Relaxed structures: Ti3Ta2NbRu6

One point defect at a time was put into Ti3Ta2NbRu6: Ti vacancy (site 1 of 2); Ta-on-Ti antisite (site 1 of 2); Ru vacancy (next to 2 Nb, 2 Ta and 4 Ti). The perfect cell has 24 atoms. Its lattice was held, and the atoms relaxed.

A neutral Ti vacancy (site 1 of 2) in Ti3Ta2NbRu6 (I4/mmm), 24-atom cell, relaxed in r2SCAN:
23
Lattice="4.3986 4.3986 0 4.3986 -4.3986 0 -2.1993 -2.1993 -9.3576" pbc="T T T"
Ti 2.199 -2.199 -9.351
Ti 2.199 2.199 -9.351
Nb 0 0 -9.278
Nb 4.399 0 -9.319
Ru 2.2 -4.398 -7.783
Ru 0.001 -2.199 -7.783
Ru 4.398 -2.2 -7.783
Ru 2.199 -0.001 -7.783
Ta 2.199 -2.199 -6.239
Ti 4.399 0 -6.248
Ta 2.199 2.199 -6.24
Ru 2.197 -4.398 -4.683
Ru 0 -2.202 -4.683
Ru 4.398 -2.197 -4.683
Ru 2.202 0 -4.683
Ta 0 0 -3.189
Ta 4.399 0 -3.158
Ti 2.199 -2.199 -3.122
Ti 2.199 2.199 -3.123
Ru 4.408 -2.207 -1.57
Ru 2.192 0.01 -1.57
Ru 6.606 -0.01 -1.57
Ru 4.389 2.207 -1.57

A neutral Ti vacancy (site 1 of 2) in Ti3Ta2NbRu6 (I4/mmm), 24-atom cell, relaxed in PBEsol:
23
Lattice="4.3742 4.3742 0 4.3742 -4.3742 0 -2.1871 -2.1871 -9.3015" pbc="T T T"
Ti 2.187 -2.187 -9.296
Nb 4.374 0 -9.263
Ti 2.187 2.187 -9.294
Nb 0 0 -9.229
Ru 2.194 -4.374 -7.735
Ru 0.001 -2.181 -7.735
Ru 4.374 -2.194 -7.735
Ru 2.181 -0.001 -7.735
Ta 2.187 -2.187 -6.201
Ti 4.374 0 -6.212
Ta 2.187 2.187 -6.202
Ru 2.19 -4.374 -4.659
Ru 0 -2.184 -4.659
Ru 4.374 -2.19 -4.659
Ru 2.184 0 -4.659
Ta 0 0 -3.164
Ti 2.187 -2.187 -3.1
Ta 4.374 0 -3.139
Ti 2.187 2.187 -3.105
Ru 4.384 -2.195 -1.558
Ru 2.179 0.01 -1.558
Ru 6.569 -0.01 -1.558
Ru 4.364 2.195 -1.558

A neutral Ta-on-Ti antisite (site 1 of 2) in Ti3Ta2NbRu6 (I4/mmm), 24-atom cell, relaxed in r2SCAN:
24
Lattice="4.3986 4.3986 0 4.3986 -4.3986 0 -2.1993 -2.1993 -9.3576" pbc="T T T"
Ru 2.176 -4.4 -7.795
Ru -0.001 -2.223 -7.795
Ru 4.4 -2.176 -7.795
Ru 2.223 0.001 -7.795
Ta 0 0 -6.253
Ta 2.199 -2.199 -6.247
Ti 4.399 0 -6.241
Ta 2.199 2.199 -6.244
Ru 4.399 -2.185 -4.665
Ru 2.214 0 -4.665
Ru 6.583 0 -4.665
Ru 4.398 2.185 -4.665
Ti 2.199 -2.199 -3.116
Ta 0 0 -3.111
Ta 4.399 0 -3.093
Ti 2.199 2.199 -3.098
Ru 4.396 -2.199 -1.575
Ru 2.2 -0.003 -1.575
Ru 6.597 0.003 -1.575
Ru 4.401 2.199 -1.575
Nb 2.199 -2.199 -0.024
Ti 0 0 -0.009
Ti 4.399 0 0
Nb 2.199 2.199 -0.003

A neutral Ta-on-Ti antisite (site 1 of 2) in Ti3Ta2NbRu6 (I4/mmm), 24-atom cell, relaxed in PBEsol:
24
Lattice="4.3742 4.3742 0 4.3742 -4.3742 0 -2.1871 -2.1871 -9.3015" pbc="T T T"
Ti 2.187 -2.187 -9.299
Nb 0 0 -9.299
Ru 2.158 -4.376 -7.755
Ru -0.002 -2.216 -7.755
Ru 4.376 -2.158 -7.755
Ru 2.216 0.002 -7.755
Ta 2.187 -2.187 -6.21
Ta 0 0 -6.217
Ti 4.374 0 -6.202
Ta 2.187 2.187 -6.206
Ru 4.375 -2.169 -4.634
Ru 2.205 0 -4.634
Ru 6.543 0 -4.634
Ru 4.374 2.169 -4.634
Ti 2.187 -2.187 -3.099
Ta 0 0 -3.096
Ta 4.374 0 -3.071
Ti 2.187 2.187 -3.078
Ru 4.373 -2.188 -1.562
Ru 2.187 -0.001 -1.562
Ru 6.562 0.001 -1.562
Ru 4.375 2.188 -1.562
Nb 2.187 -2.187 -0.029
Ti 0 0 -0.01

A neutral Ru vacancy (next to 2 Nb, 2 Ta and 4 Ti) in Ti3Ta2NbRu6 (I4/mmm), 24-atom cell, relaxed in r2SCAN:
23
Lattice="4.3986 4.3986 0 4.3986 -4.3986 0 -2.1993 -2.1993 -9.3576" pbc="T T T"
Ti 2.199 -6.559 -9.32
Nb 0.073 -4.399 -9.303
Nb 4.325 -4.398 -9.303
Ti 2.199 -2.238 -9.32
Ru 0 -2.199 -7.787
Ru 4.399 -2.199 -7.788
Ru 2.199 0 -7.79
Ti 4.353 -4.398 -6.285
Ta 2.201 -2.254 -6.286
Ta 6.597 -2.145 -6.286
Ti 4.445 0 -6.285
Ru 4.399 -2.199 -4.682
Ru 2.199 0 -4.718
Ru 6.598 0 -4.66
Ru 4.399 2.199 -4.668
Ti 2.2 -2.199 -3.113
Ta 0.008 -0.01 -3.117
Ta 4.39 0.01 -3.117
Ti 2.199 2.199 -3.113
Ru 4.399 -2.199 -1.597
Ru 2.199 0 -1.584
Ru 6.598 0 -1.57
Ru 4.399 2.199 -1.53

A neutral Ru vacancy (next to 2 Nb, 2 Ta and 4 Ti) in Ti3Ta2NbRu6 (I4/mmm), 24-atom cell, relaxed in PBEsol:
23
Lattice="4.3742 4.3742 0 4.3742 -4.3742 0 -2.1871 -2.1871 -9.3015" pbc="T T T"
Ti 2.188 -6.522 -9.265
Ti 2.187 -2.227 -9.265
Nb 0.073 -4.374 -9.249
Nb 4.301 -4.374 -9.249
Ru 0 -2.187 -7.743
Ru 4.374 -2.187 -7.745
Ru 2.187 0 -7.746
Ti 4.329 -4.374 -6.247
Ta 2.188 -2.244 -6.248
Ta 6.56 -2.13 -6.248
Ti 4.419 0 -6.247
Ru 4.374 -2.187 -4.655
Ru 2.187 0 -4.699
Ru 6.561 0 -4.628
Ru 4.374 2.187 -4.64
Ti 2.188 -2.187 -3.094
Ta 0.01 -0.011 -3.098
Ta 4.365 0.011 -3.098
Ti 2.186 2.187 -3.094
Ru 4.374 -2.187 -1.588
Ru 2.187 0 -1.572
Ru 6.561 0 -1.556
Ru 4.374 2.187 -1.508
